Relaxed structures: Y2Ge

In Y2Ge, one Ge atom in 9 (site 2 of 2) was replaced by Al, As or Pb. All runs used one cell of 27 atoms, in which the atoms and the lattice relaxed.

Y2Ge (P31m), relaxed in HSE06:
{"group": "P31m", "cell": {"a": 7.921, "c": 4.279}, "sites": [["Ge", "1a", 0, 0, 0.0002], ["Ge", "2b", "1/3", "2/3", 0.4997], ["Y", "3c", 0, 0.3996, 0], ["Y", "3c", 0, 0.7341, 0.5001]]}

Al substituting for Ge (site 2 of 2) in Y2Ge (P31m), 1 in 9, relaxed in r2SCAN:
{"group": "R3", "cell": {"a": 13.791, "c": 12.768}, "sites": [["Al", "3a", 0, 0, 0.1675], ["Ge", "3a", 0, 0, 0.4998], ["Ge", "3a", 0, 0, 0.8331], ["Ge", "9b", 0.0007, 0.6687, 0.6666], ["Ge", "9b", 0.0027, 0.3344, 0.5], ["Y", "9b", 0.0849, 0.5752, 0.8335], ["Y", "9b", 0.0873, 0.8439, 0.4986], ["Y", "9b", 0.0881, 0.8439, 0.8345], ["Y", "9b", 0.1967, 0.4629, 0.6664], ["Y", "9b", 0.1968, 0.4634, 0.0004], ["Y", "9b", 0.1985, 0.0652, 0.6666]]}

Al substituting for Ge (site 2 of 2) in Y2Ge (P31m), 1 in 9, relaxed in PBEsol:
{"group": "R3", "cell": {"a": 13.647, "c": 12.504}, "sites": [["Al", "3a", 0, 0, 0.8346], ["Ge", "3a", 0, 0, 0.1651], ["Ge", "3a", 0, 0, 0.5007], ["Ge", "9b", 0.0009, 0.6656, 0], ["Ge", "9b", 0.0024, 0.3341, 0.1667], ["Y", "9b", 0.0853, 0.5755, 0.5006], ["Y", "9b", 0.087, 0.8436, 0.1652], ["Y", "9b", 0.0883, 0.8438, 0.5008], ["Y", "9b", 0.1954, 0.4635, 0.668], ["Y", "9b", 0.1961, 0.4638, 0.3323], ["Y", "9b", 0.1979, 0.0636, 0.3331]]}

Al substituting for Ge (site 2 of 2) in Y2Ge (P31m), 1 in 9, relaxed in HSE06:
{"group": "R3", "cell": {"a": 13.791, "c": 12.803}, "sites": [["Al", "3a", 0, 0, 0.1678], ["Ge", "3a", 0, 0, 0.5001], ["Ge", "3a", 0, 0, 0.8325], ["Ge", "9b", 0.0008, 0.6691, 0.6666], ["Ge", "9b", 0.0024, 0.3345, 0.5], ["Y", "9b", 0.0849, 0.5757, 0.8335], ["Y", "9b", 0.0872, 0.8437, 0.4981], ["Y", "9b", 0.0877, 0.8439, 0.8349], ["Y", "9b", 0.1963, 0.4622, 0.6669], ["Y", "9b", 0.1968, 0.4627, 0.0004], ["Y", "9b", 0.1982, 0.0654, 0.6661]]}

As substituting for Ge (site 2 of 2) in Y2Ge (P31m), 1 in 9, relaxed in r2SCAN:
{"group": "R3", "cell": {"a": 13.704, "c": 12.799}, "sites": [["As", "3a", 0, 0, 0.1665], ["Ge", "3a", 0, 0, 0.4988], ["Ge", "3a", 0, 0, 0.8348], ["Ge", "9b", 0.0002, 0.6671, 0.6666], ["Ge", "9b", 0.0005, 0.3327, 0.1667], ["Y", "9b", 0.0877, 0.8426, 0.1667], ["Y", "9b", 0.0887, 0.5778, 0.5004], ["Y", "9b", 0.0887, 0.8443, 0.4995], ["Y", "9b", 0.1993, 0.4661, 0.6665], ["Y", "9b", 0.1996, 0.4664, 0.0003], ["Y", "9b", 0.1999, 0.4667, 0.3332]]}

As substituting for Ge (site 2 of 2) in Y2Ge (P31m), 1 in 9, relaxed in PBEsol:
{"group": "R3", "cell": {"a": 13.563, "c": 12.519}, "sites": [["As", "3a", 0, 0, 0.8332], ["Ge", "3a", 0, 0, 0.1659], ["Ge", "3a", 0, 0, 0.5011], ["Ge", "9b", 0.0003, 0.6675, 0.3333], ["Ge", "9b", 0.0005, 0.3343, 0.5], ["Y", "9b", 0.0876, 0.5788, 0.4998], ["Y", "9b", 0.0886, 0.5778, 0.8327], ["Y", "9b", 0.0887, 0.5778, 0.1674], ["Y", "9b", 0.1983, 0.0641, 0.9995], ["Y", "9b", 0.1985, 0.4677, 0.334], ["Y", "9b", 0.1987, 0.0643, 0.3332]]}

As substituting for Ge (site 2 of 2) in Y2Ge (P31m), 1 in 9, relaxed in HSE06:
{"group": "R3", "cell": {"a": 13.705, "c": 12.835}, "sites": [["As", "3a", 0, 0, 0.8332], ["Ge", "3a", 0, 0, 0.1654], ["Ge", "3a", 0, 0, 0.5015], ["Ge", "9b", 0, 0.6669, 0.3333], ["Ge", "9b", 0.0005, 0.3327, 0.8333], ["Y", "9b", 0.0876, 0.8426, 0.8332], ["Y", "9b", 0.0884, 0.844, 0.1664], ["Y", "9b", 0.0886, 0.5779, 0.167], ["Y", "9b", 0.1998, 0.4656, 0.333], ["Y", "9b", 0.2, 0.4661, 0.667], ["Y", "9b", 0.2001, 0.4661, 0.0001]]}

Pb substituting for Ge (site 2 of 2) in Y2Ge (P31m), 1 in 9, relaxed in r2SCAN:
{"group": "R3", "cell": {"a": 13.828, "c": 12.827}, "sites": [["Ge", "3a", 0, 0, 0.1659], ["Ge", "3a", 0, 0, 0.5002], ["Ge", "9b", 0.0008, 0.6656, 0.0002], ["Ge", "9b", 0.0016, 0.3349, 0.1663], ["Pb", "3a", 0, 0, 0.8322], ["Y", "9b", 0.0807, 0.5742, 0.5009], ["Y", "9b", 0.0873, 0.8437, 0.5008], ["Y", "9b", 0.0879, 0.8446, 0.1654], ["Y", "9b", 0.1938, 0.4591, 0.3307], ["Y", "9b", 0.1955, 0.461, 0.669], ["Y", "9b", 0.1985, 0.0654, 0.3338]]}

Pb substituting for Ge (site 2 of 2) in Y2Ge (P31m), 1 in 9, relaxed in PBEsol:
{"group": "R3", "cell": {"a": 13.698, "c": 12.536}, "sites": [["Ge", "3a", 0, 0, 0.4982], ["Ge", "3a", 0, 0, 0.8349], ["Ge", "9b", 0.0008, 0.665, 0.3336], ["Ge", "9b", 0.0014, 0.3347, 0.4996], ["Pb", "3a", 0, 0, 0.1652], ["Y", "9b", 0.0802, 0.5742, 0.8346], ["Y", "9b", 0.0874, 0.8435, 0.8343], ["Y", "9b", 0.0879, 0.8445, 0.4983], ["Y", "9b", 0.1932, 0.4603, 0.6637], ["Y", "9b", 0.1946, 0.462, 0.0025], ["Y", "9b", 0.197, 0.063, 0.6673]]}

Pb substituting for Ge (site 2 of 2) in Y2Ge (P31m), 1 in 9, relaxed in HSE06:
{"group": "R3", "cell": {"a": 13.829, "c": 12.853}, "sites": [["Ge", "3a", 0, 0, 0.4992], ["Ge", "3a", 0, 0, 0.8332], ["Ge", "9b", 0, 0.3318, 0.833], ["Ge", "9b", 0.0007, 0.6657, 0.3336], ["Pb", "3a", 0, 0, 0.1656], ["Y", "9b", 0.0809, 0.5742, 0.8342], ["Y", "9b", 0.0873, 0.8437, 0.8342], ["Y", "9b", 0.0878, 0.8442, 0.4988], ["Y", "9b", 0.1939, 0.4589, 0.6642], ["Y", "9b", 0.1959, 0.4608, 0.0026], ["Y", "9b", 0.1987, 0.066, 0.6668]]}
